Relaxed structures: CrTaO4

Films of CrTaO4 with (100) faces were cut to different thicknesses. Each has the bulk's composition, and bare surfaces. Indices refer to the conventional cell of the ordered crystal (Cmmm). On the tetragonal axes of the simpler crystal in which Cr and Ta aren't told apart, (100) is of the type {110}. The in-plane lattice was held at the bulk's, and all atoms relaxed.

The (100) surface of CrTaO4 (Cmmm), 6.5 Å film, spin-polarized, relaxed in PBEsol (Quantum ESPRESSO):
12
Lattice="3.0388 0 0 0 6.5548 0 0 0 18.7342" pbc="T T F"
O 1.519 3.277 6.412
Cr 0 3.277 7.398
O 0 1.263 7.57
O 0 5.292 7.57
Ta 1.519 0 7.975
O 1.519 3.277 8.944
O 1.519 0 9.79
Ta 1.519 3.277 10.759
O 0 2.015 11.164
O 0 4.54 11.164
Cr 0 0 11.336
O 1.519 0 12.322

The (100) surface of CrTaO4 (Cmmm), 9.7 Å film, spin-polarized, relaxed in PBEsol (Quantum ESPRESSO):
18
Lattice="3.0388 0 0 0 6.5548 0 0 0 21.9605" pbc="T T F"
O 1.519 3.277 6.573
O 0 1.25 7.494
O 0 5.304 7.494
Cr 0 3.277 7.562
Ta 1.519 0 7.858
O 1.519 3.277 9.009
O 1.519 0 9.689
Cr 0 0 10.98
O 0 1.953 10.98
Ta 1.519 3.277 10.98
O 0 4.602 10.98
O 1.519 0 12.271
O 1.519 3.277 12.951
Ta 1.519 0 14.103
Cr 0 3.277 14.399
O 0 1.25 14.467
O 0 5.304 14.467
O 1.519 3.277 15.388

The (100) surface of CrTaO4 (Cmmm), 12.9 Å film, spin-polarized, relaxed in PBEsol (Quantum ESPRESSO):
24
Lattice="3.0388 0 0 0 6.5548 0 0 0 25.1868" pbc="T T F"
O 1.519 3.277 6.483
O 0 1.252 7.524
Cr 0 3.277 7.471
O 0 5.302 7.524
Ta 1.519 0 7.916
O 1.519 3.277 8.931
O 1.519 0 9.738
Ta 1.519 3.277 10.845
O 0 1.967 10.948
O 0 4.588 10.948
Cr 0 0 11.122
O 1.519 0 12.297
O 1.519 3.277 12.889
Cr 0 3.277 14.065
O 0 1.31 14.239
O 0 5.245 14.239
Ta 1.519 0 14.341
O 1.519 3.277 15.448
O 1.519 0 16.256
Ta 1.519 3.277 17.271
Cr 0 0 17.716
O 0 2.025 17.663
O 0 4.53 17.663
O 1.519 0 18.704
